Relaxed structures: Ni3In

In Ni3In, one Ni atom in 24 was replaced by Pd, Pt or Au. All runs used one cell of 32 atoms, in which the atoms and the lattice relaxed.

Pd substituting for Ni in Ni3In (Pm-3m), 1 in 24, spin-polarized, relaxed in r2SCAN:
{"group": "P4/mmm", "cell": {"a": 7.44, "c": 7.403}, "sites": [["In", "4j", 0.2534, 0.2534, 0], ["In", "4k", 0.25, 0.25, 0.5], ["Ni", "1b", 0, 0, 0.5], ["Ni", "1c", 0.5, 0.5, 0], ["Ni", "1d", 0.5, 0.5, 0.5], ["Ni", "2e", 0, 0.5, 0.5], ["Ni", "2f", 0, 0.5, 0], ["Ni", "8s", 0, 0.257, 0.2534], ["Ni", "8t", 0.2508, 0.5, 0.2515], ["Pd", "1a", 0, 0, 0]]}

Pd substituting for Ni in Ni3In (Pm-3m), 1 in 24, spin-polarized, relaxed in PBEsol:
{"group": "P4/mmm", "cell": {"a": 7.411, "c": 7.363}, "sites": [["In", "4j", 0.2535, 0.2535, 0], ["In", "4k", 0.25, 0.25, 0.5], ["Ni", "1b", 0, 0, 0.5], ["Ni", "1c", 0.5, 0.5, 0], ["Ni", "1d", 0.5, 0.5, 0.5], ["Ni", "2e", 0, 0.5, 0.5], ["Ni", "2f", 0, 0.5, 0], ["Ni", "8s", 0, 0.2568, 0.2531], ["Ni", "8t", 0.251, 0.5, 0.2515], ["Pd", "1a", 0, 0, 0]]}

Pd substituting for Ni in Ni3In (Pm-3m), 1 in 24, spin-polarized, relaxed in HSE06 (doubtful):
{"group": "P4/mmm", "cell": {"a": 7.556, "c": 7.405}, "sites": [["In", "4j", 0.2525, 0.2525, 0], ["In", "4k", 0.2514, 0.2514, 0.5], ["Ni", "1b", 0, 0, 0.5], ["Ni", "1c", 0.5, 0.5, 0], ["Ni", "1d", 0.5, 0.5, 0.5], ["Ni", "2e", 0, 0.5, 0.5], ["Ni", "2f", 0, 0.5, 0], ["Ni", "8s", 0, 0.2536, 0.2547], ["Ni", "8t", 0.2515, 0.5, 0.2502], ["Pd", "1a", 0, 0, 0]]}

Pt substituting for Ni in Ni3In (Pm-3m), 1 in 24, spin-polarized, relaxed in r2SCAN:
{"group": "P4/mmm", "cell": {"a": 7.448, "c": 7.4}, "sites": [["In", "4j", 0.2552, 0.2552, 0], ["In", "4k", 0.2496, 0.2496, 0.5], ["Ni", "1b", 0, 0, 0.5], ["Ni", "1c", 0.5, 0.5, 0], ["Ni", "1d", 0.5, 0.5, 0.5], ["Ni", "2e", 0, 0.5, 0.5], ["Ni", "2f", 0, 0.5, 0], ["Ni", "8s", 0, 0.2559, 0.2523], ["Ni", "8t", 0.2501, 0.5, 0.2522], ["Pt", "1a", 0, 0, 0]]}

Pt substituting for Ni in Ni3In (Pm-3m), 1 in 24, spin-polarized, relaxed in PBEsol:
{"group": "P4/mmm", "cell": {"a": 7.425, "c": 7.347}, "sites": [["In", "4j", 0.2554, 0.2554, 0], ["In", "4k", 0.2494, 0.2494, 0.5], ["Ni", "1b", 0, 0, 0.5], ["Ni", "1c", 0.5, 0.5, 0], ["Ni", "1d", 0.5, 0.5, 0.5], ["Ni", "2e", 0, 0.5, 0.5], ["Ni", "2f", 0, 0.5, 0], ["Ni", "8s", 0, 0.2559, 0.2519], ["Ni", "8t", 0.2503, 0.5, 0.2525], ["Pt", "1a", 0, 0, 0]]}

Pt substituting for Ni in Ni3In (Pm-3m), 1 in 24, spin-polarized, relaxed in HSE06 (doubtful):
{"group": "P4/mmm", "cell": {"a": 7.537, "c": 7.451}, "sites": [["In", "4j", 0.254, 0.254, 0], ["In", "4k", 0.251, 0.251, 0.5], ["Ni", "1b", 0, 0, 0.5], ["Ni", "1c", 0.5, 0.5, 0], ["Ni", "1d", 0.5, 0.5, 0.5], ["Ni", "2e", 0, 0.5, 0.5], ["Ni", "2f", 0, 0.5, 0], ["Ni", "8s", 0, 0.2532, 0.2537], ["Ni", "8t", 0.2516, 0.5, 0.2512], ["Pt", "1a", 0, 0, 0]]}

Au substituting for Ni in Ni3In (Pm-3m), 1 in 24, spin-polarized, relaxed in r2SCAN:
{"group": "P4/mmm", "cell": {"a": 7.487, "c": 7.355}, "sites": [["Au", "1a", 0, 0, 0], ["In", "4j", 0.2575, 0.2575, 0], ["In", "4k", 0.2491, 0.2491, 0.5], ["Ni", "1b", 0, 0, 0.5], ["Ni", "1c", 0.5, 0.5, 0], ["Ni", "1d", 0.5, 0.5, 0.5], ["Ni", "2e", 0, 0.5, 0.5], ["Ni", "2f", 0, 0.5, 0], ["Ni", "8s", 0, 0.259, 0.2528], ["Ni", "8t", 0.2511, 0.5, 0.2536]]}

Au substituting for Ni in Ni3In (Pm-3m), 1 in 24, spin-polarized, relaxed in PBEsol:
{"group": "P4/mmm", "cell": {"a": 7.462, "c": 7.308}, "sites": [["Au", "1a", 0, 0, 0], ["In", "4j", 0.2574, 0.2574, 0], ["In", "4k", 0.2491, 0.2491, 0.5], ["Ni", "1b", 0, 0, 0.5], ["Ni", "1c", 0.5, 0.5, 0], ["Ni", "1d", 0.5, 0.5, 0.5], ["Ni", "2e", 0, 0.5, 0.5], ["Ni", "2f", 0, 0.5, 0], ["Ni", "8s", 0, 0.2588, 0.2523], ["Ni", "8t", 0.2511, 0.5, 0.2535]]}

Au substituting for Ni in Ni3In (Pm-3m), 1 in 24, spin-polarized, relaxed in HSE06 (doubtful):
{"group": "P4/mmm", "cell": {"a": 7.636, "c": 7.303}, "sites": [["Au", "1a", 0, 0, 0], ["In", "4j", 0.2566, 0.2566, 0], ["In", "4k", 0.2507, 0.2507, 0.5], ["Ni", "1b", 0, 0, 0.5], ["Ni", "1c", 0.5, 0.5, 0], ["Ni", "1d", 0.5, 0.5, 0.5], ["Ni", "2e", 0, 0.5, 0.5], ["Ni", "2f", 0, 0.5, 0], ["Ni", "8s", 0, 0.2549, 0.2542], ["Ni", "8t", 0.2517, 0.5, 0.2521]]}
